Relaxed structures: In2GaAlAs4

In In2GaAlAs4, one Ga atom in 4 was replaced by Cd or Sn. All runs used one cell of 32 atoms, in which the atoms and the lattice relaxed.

Cd substituting for Ga in In2GaAlAs4 (Pmm2), 1 in 4, relaxed in LDA (GPAW) (doubtful):
{"group": "Fmm2", "cell": {"a": 16.496, "b": 16.503, "c": 11.693}, "sites": [["Al", "8b", 0.25, 0.25, 0.0005], ["Al", "8d", 0.2477, 0, 0.4983], ["As", "8c", 0, 0.1231, 0.6176], ["As", "8c", 0, 0.1305, 0.1193], ["As", "8d", 0.1234, 0, 0.3825], ["As", "8d", 0.1312, 0, 0.8804], ["As", "16e", 0.1251, 0.2492, 0.8858], ["As", "16e", 0.2491, 0.1251, 0.1141], ["Cd", "4a", 0, 0, 0.9988], ["Ga", "4a", 0, 0, 0.4994], ["Ga", "8c", 0, 0.2477, 0.5023], ["In", "16e", 0.1247, 0.1266, 0.2505], ["In", "16e", 0.1266, 0.1248, 0.7496]]}

Sn substituting for Ga in In2GaAlAs4 (Pmm2), 1 in 4, relaxed in LDA (GPAW):
{"group": "Fmm2", "cell": {"a": 16.566, "b": 16.604, "c": 11.723}, "sites": [["Al", "8b", 0.25, 0.25, 0.0005], ["Al", "8d", 0.247, 0, 0.5011], ["As", "8c", 0, 0.1236, 0.6162], ["As", "8c", 0, 0.1338, 0.1236], ["As", "8d", 0.1243, 0, 0.3839], ["As", "8d", 0.1337, 0, 0.8764], ["As", "16e", 0.1257, 0.2495, 0.8856], ["As", "16e", 0.2495, 0.1253, 0.1138], ["Ga", "4a", 0, 0, 0.4996], ["Ga", "8c", 0, 0.2465, 0.4992], ["In", "16e", 0.1258, 0.1271, 0.7476], ["In", "16e", 0.1272, 0.1258, 0.2526], ["Sn", "4a", 0, 0, 0.0005]]}
